Relaxed structures: Pb2SnSTe2

In Pb2SnSTe2 at 4.5 GPa, every Sn atom was replaced by Be, Zn or Hg. Each began in the structure of Pb2SnSTe2, and the atoms and the lattice relaxed at 4.5 GPa within its symmetry.

Pb2SnSTe2 (I4/mmm), at 4.5 GPa, relaxed in r2SCAN (VASP):
{"group": "I4/mmm", "cell": {"a": 4.372, "c": 18.36}, "sites": [["Pb", "4e", 0, 0, 0.156], ["S", "2a", 0, 0, 0], ["Sn", "2b", 0, 0, 0.5], ["Te", "4e", 0, 0, 0.3319]]}

Pb2BeSTe2 (I4/mmm), at 4.5 GPa, relaxed in r2SCAN (VASP):
{"group": "I4/mmm", "cell": {"a": 4.419, "c": 16.732}, "sites": [["Be", "2b", 0, 0, 0.5], ["Pb", "4e", 0, 0, 0.1558], ["S", "2a", 0, 0, 0], ["Te", "4e", 0, 0, 0.3609]]}

Pb2BeSTe2 (I4/mmm), at 4.5 GPa, relaxed in PBEsol (VASP):
{"group": "I4/mmm", "cell": {"a": 4.338, "c": 16.592}, "sites": [["Be", "2b", 0, 0, 0.5], ["Pb", "4e", 0, 0, 0.1582], ["S", "2a", 0, 0, 0], ["Te", "4e", 0, 0, 0.3589]]}

Pb2ZnSTe2 (I4/mmm), at 4.5 GPa, relaxed in r2SCAN (VASP):
{"group": "I4/mmm", "cell": {"a": 4.421, "c": 17.096}, "sites": [["Pb", "4e", 0, 0, 0.1541], ["S", "2a", 0, 0, 0], ["Te", "4e", 0, 0, 0.3502], ["Zn", "2b", 0, 0, 0.5]]}

Pb2ZnSTe2 (I4/mmm), at 4.5 GPa, relaxed in PBEsol (VASP):
{"group": "I4/mmm", "cell": {"a": 4.348, "c": 16.937}, "sites": [["Pb", "4e", 0, 0, 0.1557], ["S", "2a", 0, 0, 0], ["Te", "4e", 0, 0, 0.3482], ["Zn", "2b", 0, 0, 0.5]]}

Pb2HgSTe2 (I4/mmm), at 4.5 GPa, relaxed in r2SCAN (VASP):
{"group": "I4/mmm", "cell": {"a": 4.45, "c": 17.417}, "sites": [["Hg", "2b", 0, 0, 0.5], ["Pb", "4e", 0, 0, 0.152], ["S", "2a", 0, 0, 0], ["Te", "4e", 0, 0, 0.3413]]}

Pb2HgSTe2 (I4/mmm), at 4.5 GPa, relaxed in PBEsol (VASP):
{"group": "I4/mmm", "cell": {"a": 4.37, "c": 17.292}, "sites": [["Hg", "2b", 0, 0, 0.5], ["Pb", "4e", 0, 0, 0.1534], ["S", "2a", 0, 0, 0], ["Te", "4e", 0, 0, 0.3394]]}
